Relaxed structures: GeSi5

In GeSi5, one Si atom in 40 (site 2 of 5) was replaced by Ga or As. All runs used one cell of 48 atoms, in which the atoms and the lattice relaxed.

Ga substituting for Si (site 2 of 5) in GeSi5 (P-6m2), 1 in 40, spin-polarized, relaxed in r2SCAN:
{"group": "P3m1", "cell": {"a": 7.711, "c": 19.189}, "sites": [["Ga", "1a", 0, 0, 0.7761], ["Ge", "1b", "1/3", "2/3", 0.2709], ["Ge", "1b", "1/3", "2/3", 0.7291], ["Ge", "3d", 0.333, 0.1665, 0.2708], ["Ge", "3d", 0.3348, 0.1674, 0.7274], ["Si", "1a", 0, 0, 0.1033], ["Si", "1a", 0, 0, 0.2267], ["Si", "1a", 0, 0, 0.4382], ["Si", "1a", 0, 0, 0.5621], ["Si", "1a", 0, 0, 0.8994], ["Si", "1b", "1/3", "2/3", 0.0618], ["Si", "1b", "1/3", "2/3", 0.3963], ["Si", "1b", "1/3", "2/3", 0.603], ["Si", "1b", "1/3", "2/3", 0.9378], ["Si", "3d", 0.0002, 0.5001, 0.2272], ["Si", "3d", 0.0004, 0.5002, 0.4374], ["Si", "3d", 0.0004, 0.5002, 0.104], ["Si", "3d", 0.0005, 0.5002, 0.561], ["Si", "3d", 0.333, 0.1665, 0.3966], ["Si", "3d", 0.3336, 0.1668, 0.9393], ["Si", "3d", 0.3348, 0.1674, 0.0627], ["Si", "3d", 0.3354, 0.1677, 0.6026], ["Si", "3d", 0.5004, 0.0008, 0.8965], ["Si", "3d", 0.5011, 0.0021, 0.7729]]}

Ga substituting for Si (site 2 of 5) in GeSi5 (P-6m2), 1 in 40, spin-polarized, relaxed in PBEsol:
{"group": "P3m1", "cell": {"a": 7.698, "c": 19.144}, "sites": [["Ga", "1a", 0, 0, 0.7764], ["Ge", "1b", "1/3", "2/3", 0.2709], ["Ge", "1b", "1/3", "2/3", 0.7292], ["Ge", "3d", 0.3329, 0.1665, 0.2708], ["Ge", "3d", 0.334, 0.167, 0.7274], ["Si", "1a", 0, 0, 0.103], ["Si", "1a", 0, 0, 0.2264], ["Si", "1a", 0, 0, 0.4383], ["Si", "1a", 0, 0, 0.5621], ["Si", "1a", 0, 0, 0.8998], ["Si", "1b", "1/3", "2/3", 0.0617], ["Si", "1b", "1/3", "2/3", 0.3964], ["Si", "1b", "1/3", "2/3", 0.603], ["Si", "1b", "1/3", "2/3", 0.9377], ["Si", "3d", 0.0003, 0.5001, 0.2271], ["Si", "3d", 0.0004, 0.5002, 0.4374], ["Si", "3d", 0.0006, 0.5003, 0.5609], ["Si", "3d", 0.0006, 0.5003, 0.104], ["Si", "3d", 0.3329, 0.1665, 0.3967], ["Si", "3d", 0.3338, 0.1669, 0.9393], ["Si", "3d", 0.335, 0.1675, 0.0627], ["Si", "3d", 0.3354, 0.1677, 0.6025], ["Si", "3d", 0.5004, 0.0009, 0.8965], ["Si", "3d", 0.5013, 0.0025, 0.7729]]}

As substituting for Si (site 2 of 5) in GeSi5 (P-6m2), 1 in 40, spin-polarized, relaxed in r2SCAN:
{"group": "P3m1", "cell": {"a": 7.732, "c": 19.104}, "sites": [["As", "1a", 0, 0, 0.7729], ["Ge", "1b", "1/3", "2/3", 0.2703], ["Ge", "1b", "1/3", "2/3", 0.7283], ["Ge", "3d", 0.3331, 0.1666, 0.2706], ["Ge", "3d", 0.3467, 0.1734, 0.7281], ["Si", "1a", 0, 0, 0.1032], ["Si", "1a", 0, 0, 0.2271], ["Si", "1a", 0, 0, 0.4381], ["Si", "1a", 0, 0, 0.5627], ["Si", "1a", 0, 0, 0.8996], ["Si", "1b", "1/3", "2/3", 0.0626], ["Si", "1b", "1/3", "2/3", 0.3966], ["Si", "1b", "1/3", "2/3", 0.6022], ["Si", "1b", "1/3", "2/3", 0.9387], ["Si", "3d", 0.0005, 0.5002, 0.4375], ["Si", "3d", 0.0006, 0.5003, 0.5617], ["Si", "3d", 0.0008, 0.5004, 0.8975], ["Si", "3d", 0.0035, 0.5017, 0.7743], ["Si", "3d", 0.3329, 0.1665, 0.0622], ["Si", "3d", 0.333, 0.1665, 0.3971], ["Si", "3d", 0.3342, 0.1671, 0.9379], ["Si", "3d", 0.3343, 0.1672, 0.6021], ["Si", "3d", 0.5001, 0.0001, 0.1032], ["Si", "3d", 0.5001, 0.0002, 0.2271]]}

As substituting for Si (site 2 of 5) in GeSi5 (P-6m2), 1 in 40, spin-polarized, relaxed in PBEsol:
{"group": "P3m1", "cell": {"a": 7.722, "c": 19.033}, "sites": [["As", "1a", 0, 0, 0.7726], ["Ge", "1b", "1/3", "2/3", 0.2701], ["Ge", "1b", "1/3", "2/3", 0.728], ["Ge", "3d", 0.3331, 0.1665, 0.2706], ["Ge", "3d", 0.3469, 0.1735, 0.7281], ["Si", "1a", 0, 0, 0.1032], ["Si", "1a", 0, 0, 0.2271], ["Si", "1a", 0, 0, 0.438], ["Si", "1a", 0, 0, 0.5626], ["Si", "1a", 0, 0, 0.8997], ["Si", "1b", "1/3", "2/3", 0.063], ["Si", "1b", "1/3", "2/3", 0.3967], ["Si", "1b", "1/3", "2/3", 0.6018], ["Si", "1b", "1/3", "2/3", 0.939], ["Si", "3d", 0.0006, 0.5003, 0.4373], ["Si", "3d", 0.0007, 0.5003, 0.5617], ["Si", "3d", 0.0013, 0.5007, 0.898], ["Si", "3d", 0.0045, 0.5022, 0.7746], ["Si", "3d", 0.3326, 0.1663, 0.0623], ["Si", "3d", 0.3329, 0.1665, 0.3973], ["Si", "3d", 0.3341, 0.167, 0.6017], ["Si", "3d", 0.3342, 0.1671, 0.9378], ["Si", "3d", 0.5001, 0.0003, 0.1029], ["Si", "3d", 0.5001, 0.0003, 0.227]]}
